Relaxed structures: Ge4SiC5

In Ge4SiC5, every Ge atom was replaced by Zr, Sn, Ta or Pb. Each began in the structure of Ge4SiC5, and the atoms and the lattice relaxed within its symmetry.

Ge4SiC5 (R3m), unstable to distortion according to a learned potential, relaxed in rev-vdW-DF2 (VASP):
{"group": "R3m", "cell": {"a": 3.037, "c": 47.661}, "sites": [["C", "3a", 0, 0, 0.3572], ["C", "3a", 0, 0, 0.3889], ["C", "3a", 0, 0, 0.6219], ["C", "3a", 0, 0, 0.7798], ["C", "3a", 0, 0, 0.9656], ["Ge", "3a", 0, 0, 0.0069], ["Ge", "3a", 0, 0, 0.1301], ["Ge", "3a", 0, 0, 0.5781], ["Ge", "3a", 0, 0, 0.7396], ["Si", "3a", 0, 0, 0.182]]}

Zr4SiC5 (R3m), unstable to distortion according to a learned potential, relaxed in rev-vdW-DF2 (VASP):
{"group": "R3m", "cell": {"a": 3.384, "c": 45.397}, "sites": [["C", "3a", 0, 0, 0.055], ["C", "3a", 0, 0, 0.2124], ["C", "3a", 0, 0, 0.3734], ["C", "3a", 0, 0, 0.6151], ["C", "3a", 0, 0, 0.6449], ["Si", "3a", 0, 0, 0.8008], ["Zr", "3a", 0, 0, 0.0066], ["Zr", "3a", 0, 0, 0.2595], ["Zr", "3a", 0, 0, 0.4212], ["Zr", "3a", 0, 0, 0.861]]}

Sn4SiC5 (R3m), unstable to distortion according to a learned potential, relaxed in rev-vdW-DF2 (VASP):
{"group": "R3m", "cell": {"a": 3.317, "c": 51.797}, "sites": [["C", "3a", 0, 0, 0.3586], ["C", "3a", 0, 0, 0.3869], ["C", "3a", 0, 0, 0.6213], ["C", "3a", 0, 0, 0.7803], ["C", "3a", 0, 0, 0.964], ["Si", "3a", 0, 0, 0.1838], ["Sn", "3a", 0, 0, 0.0059], ["Sn", "3a", 0, 0, 0.1321], ["Sn", "3a", 0, 0, 0.5773], ["Sn", "3a", 0, 0, 0.7397]]}

Ta4SiC5 (R3m), unstable to distortion according to a learned potential, relaxed in rev-vdW-DF2 (VASP):
{"group": "R3m", "cell": {"a": 3.102, "c": 45.66}, "sites": [["C", "3a", 0, 0, 0.3534], ["C", "3a", 0, 0, 0.3834], ["C", "3a", 0, 0, 0.627], ["C", "3a", 0, 0, 0.7879], ["C", "3a", 0, 0, 0.9417], ["Si", "3a", 0, 0, 0.2004], ["Ta", "3a", 0, 0, 0.1432], ["Ta", "3a", 0, 0, 0.5788], ["Ta", "3a", 0, 0, 0.7438], ["Ta", "3a", 0, 0, 0.9903]]}

Pb4SiC5 (R3m), unstable to distortion according to a learned potential, relaxed in rev-vdW-DF2 (VASP):
{"group": "R3m", "cell": {"a": 3.253, "c": 58.524}, "sites": [["C", "3a", 0, 0, 0.3632], ["C", "3a", 0, 0, 0.3849], ["C", "3a", 0, 0, 0.615], ["C", "3a", 0, 0, 0.7869], ["C", "3a", 0, 0, 0.9517], ["Pb", "3a", 0, 0, 0.0009], ["Pb", "3a", 0, 0, 0.1415], ["Pb", "3a", 0, 0, 0.5708], ["Pb", "3a", 0, 0, 0.7452], ["Si", "3a", 0, 0, 0.1899]]}

Sn4SiC5 (R3m), held on the lattice of Ge4SiC5, relaxed in r2SCAN+rVV10 (VASP):
{"group": "R3m", "cell": {"a": 3.023, "c": 47.5}, "sites": [["C", "3a", 0, 0, 0.3577], ["C", "3a", 0, 0, 0.3874], ["C", "3a", 0, 0, 0.6163], ["C", "3a", 0, 0, 0.7844], ["C", "3a", 0, 0, 0.9586], ["Si", "3a", 0, 0, 0.1908], ["Sn", "3a", 0, 0, 0.0026], ["Sn", "3a", 0, 0, 0.1392], ["Sn", "3a", 0, 0, 0.5703], ["Sn", "3a", 0, 0, 0.7427]]}

Sn4SiC5 (R3m), held on the lattice of Ge4SiC5, relaxed in rev-vdW-DF2 (VASP):
{"group": "R3m", "cell": {"a": 3.037, "c": 47.658}, "sites": [["C", "3a", 0, 0, 0.3577], ["C", "3a", 0, 0, 0.3872], ["C", "3a", 0, 0, 0.6166], ["C", "3a", 0, 0, 0.7842], ["C", "3a", 0, 0, 0.9585], ["Si", "3a", 0, 0, 0.1908], ["Sn", "3a", 0, 0, 0.0024], ["Sn", "3a", 0, 0, 0.1393], ["Sn", "3a", 0, 0, 0.5707], ["Sn", "3a", 0, 0, 0.7426]]}
